Relaxed structures: Pb5C3Ge2

Hydrostatic pressure was applied to Pb5C3Ge2. The atoms and the lattice relaxed at each pressure.

Pb5C3Ge2 (P3m1), unstable to distortion according to a learned potential, relaxed in PBEsol (VASP):
{"group": "P3m1", "cell": {"a": 3.685, "c": 19.238}, "sites": [["C", "1b", "1/3", "2/3", 0.9483], ["C", "1c", "2/3", "1/3", 0.1074], ["C", "1c", "2/3", "1/3", 0.7875], ["Ge", "1a", 0, 0, 0.296], ["Ge", "1b", "1/3", "2/3", 0.5684], ["Pb", "1a", 0, 0, 0.1501], ["Pb", "1b", "1/3", "2/3", 0.4045], ["Pb", "1b", "1/3", "2/3", 0.8294], ["Pb", "1c", "2/3", "1/3", 0.6691], ["Pb", "1c", "2/3", "1/3", 0.9893]]}

Pb5C3Ge2 (P3m1), unstable to distortion according to a learned potential, relaxed in rev-vdW-DF2 (CP2K):
{"group": "P3m1", "cell": {"a": 3.782, "c": 19.828}, "sites": [["C", "1b", "1/3", "2/3", 0.9488], ["C", "1c", "2/3", "1/3", 0.1066], ["C", "1c", "2/3", "1/3", 0.7891], ["Ge", "1a", 0, 0, 0.2942], ["Ge", "1b", "1/3", "2/3", 0.5692], ["Pb", "1a", 0, 0, 0.1486], ["Pb", "1b", "1/3", "2/3", 0.4039], ["Pb", "1b", "1/3", "2/3", 0.8301], ["Pb", "1c", "2/3", "1/3", 0.6704], ["Pb", "1c", "2/3", "1/3", 0.9891]]}

Pb5C3Ge2 (P3m1), at 1.5 GPa, relaxed in r2SCAN (VASP):
{"group": "P3m1", "cell": {"a": 3.729, "c": 19.077}, "sites": [["C", "1b", "1/3", "2/3", 0.9495], ["C", "1c", "2/3", "1/3", 0.1094], ["C", "1c", "2/3", "1/3", 0.7883], ["Ge", "1a", 0, 0, 0.2952], ["Ge", "1b", "1/3", "2/3", 0.5749], ["Pb", "1a", 0, 0, 0.1514], ["Pb", "1b", "1/3", "2/3", 0.3928], ["Pb", "1b", "1/3", "2/3", 0.8294], ["Pb", "1c", "2/3", "1/3", 0.6691], ["Pb", "1c", "2/3", "1/3", 0.99]]}

Pb5C3Ge2 (P3m1), at 1.5 GPa, relaxed in PBEsol (VASP):
{"group": "P3m1", "cell": {"a": 3.651, "c": 19.109}, "sites": [["C", "1b", "1/3", "2/3", 0.9483], ["C", "1c", "2/3", "1/3", 0.108], ["C", "1c", "2/3", "1/3", 0.7871], ["Ge", "1a", 0, 0, 0.2967], ["Ge", "1b", "1/3", "2/3", 0.5654], ["Pb", "1a", 0, 0, 0.1514], ["Pb", "1b", "1/3", "2/3", 0.4056], ["Pb", "1b", "1/3", "2/3", 0.8293], ["Pb", "1c", "2/3", "1/3", 0.6682], ["Pb", "1c", "2/3", "1/3", 0.9899]]}

Pb5C3Ge2 (P3m1), at 1.5 GPa, relaxed in rev-vdW-DF2 (CP2K):
{"group": "P3m1", "cell": {"a": 3.743, "c": 19.654}, "sites": [["C", "1b", "1/3", "2/3", 0.9487], ["C", "1c", "2/3", "1/3", 0.1073], ["C", "1c", "2/3", "1/3", 0.7886], ["Ge", "1a", 0, 0, 0.2949], ["Ge", "1b", "1/3", "2/3", 0.5664], ["Pb", "1a", 0, 0, 0.1498], ["Pb", "1b", "1/3", "2/3", 0.4055], ["Pb", "1b", "1/3", "2/3", 0.83], ["Pb", "1c", "2/3", "1/3", 0.6693], ["Pb", "1c", "2/3", "1/3", 0.9896]]}

Pb5C3Ge2 (P3m1), at 3 GPa, relaxed in r2SCAN (VASP):
{"group": "P3m1", "cell": {"a": 3.693, "c": 18.915}, "sites": [["C", "1b", "1/3", "2/3", 0.9491], ["C", "1c", "2/3", "1/3", 0.11], ["C", "1c", "2/3", "1/3", 0.7869], ["Ge", "1a", 0, 0, 0.297], ["Ge", "1b", "1/3", "2/3", 0.571], ["Pb", "1a", 0, 0, 0.1527], ["Pb", "1b", "1/3", "2/3", 0.3973], ["Pb", "1b", "1/3", "2/3", 0.8287], ["Pb", "1c", "2/3", "1/3", 0.6671], ["Pb", "1c", "2/3", "1/3", 0.9902]]}

Pb5C3Ge2 (P3m1), at 3 GPa, relaxed in PBEsol (VASP):
{"group": "P3m1", "cell": {"a": 3.621, "c": 19.001}, "sites": [["C", "1b", "1/3", "2/3", 0.9483], ["C", "1c", "2/3", "1/3", 0.1085], ["C", "1c", "2/3", "1/3", 0.7867], ["Ge", "1a", 0, 0, 0.2971], ["Ge", "1b", "1/3", "2/3", 0.5635], ["Pb", "1a", 0, 0, 0.1524], ["Pb", "1b", "1/3", "2/3", 0.4062], ["Pb", "1b", "1/3", "2/3", 0.8293], ["Pb", "1c", "2/3", "1/3", 0.6676], ["Pb", "1c", "2/3", "1/3", 0.9903]]}

Pb5C3Ge2 (P3m1), at 3 GPa, relaxed in rev-vdW-DF2 (CP2K):
{"group": "P3m1", "cell": {"a": 3.707, "c": 19.528}, "sites": [["C", "1b", "1/3", "2/3", 0.949], ["C", "1c", "2/3", "1/3", 0.108], ["C", "1c", "2/3", "1/3", 0.7885], ["Ge", "1a", 0, 0, 0.2954], ["Ge", "1b", "1/3", "2/3", 0.5632], ["Pb", "1a", 0, 0, 0.151], ["Pb", "1b", "1/3", "2/3", 0.4056], ["Pb", "1b", "1/3", "2/3", 0.8302], ["Pb", "1c", "2/3", "1/3", 0.6689], ["Pb", "1c", "2/3", "1/3", 0.9902]]}

Pb5C3Ge2 (P3m1), at 4.5 GPa, relaxed in r2SCAN (VASP):
{"group": "P3m1", "cell": {"a": 3.665, "c": 18.794}, "sites": [["C", "1b", "1/3", "2/3", 0.9489], ["C", "1c", "2/3", "1/3", 0.1104], ["C", "1c", "2/3", "1/3", 0.7861], ["Ge", "1a", 0, 0, 0.298], ["Ge", "1b", "1/3", "2/3", 0.5685], ["Pb", "1a", 0, 0, 0.1536], ["Pb", "1b", "1/3", "2/3", 0.3996], ["Pb", "1b", "1/3", "2/3", 0.8284], ["Pb", "1c", "2/3", "1/3", 0.666], ["Pb", "1c", "2/3", "1/3", 0.9905]]}

Pb5C3Ge2 (P3m1), at 4.5 GPa, relaxed in PBEsol (VASP):
{"group": "P3m1", "cell": {"a": 3.595, "c": 18.913}, "sites": [["C", "1b", "1/3", "2/3", 0.9482], ["C", "1c", "2/3", "1/3", 0.1088], ["C", "1c", "2/3", "1/3", 0.7864], ["Ge", "1a", 0, 0, 0.2974], ["Ge", "1b", "1/3", "2/3", 0.5621], ["Pb", "1a", 0, 0, 0.1531], ["Pb", "1b", "1/3", "2/3", 0.4067], ["Pb", "1b", "1/3", "2/3", 0.8294], ["Pb", "1c", "2/3", "1/3", 0.6671], ["Pb", "1c", "2/3", "1/3", 0.9907]]}

Pb5C3Ge2 (P3m1), at 4.5 GPa, relaxed in rev-vdW-DF2 (CP2K):
{"group": "P3m1", "cell": {"a": 3.677, "c": 19.405}, "sites": [["C", "1b", "1/3", "2/3", 0.949], ["C", "1c", "2/3", "1/3", 0.1085], ["C", "1c", "2/3", "1/3", 0.7882], ["Ge", "1a", 0, 0, 0.2958], ["Ge", "1b", "1/3", "2/3", 0.5616], ["Pb", "1a", 0, 0, 0.1518], ["Pb", "1b", "1/3", "2/3", 0.406], ["Pb", "1b", "1/3", "2/3", 0.8302], ["Pb", "1c", "2/3", "1/3", 0.6684], ["Pb", "1c", "2/3", "1/3", 0.9906]]}
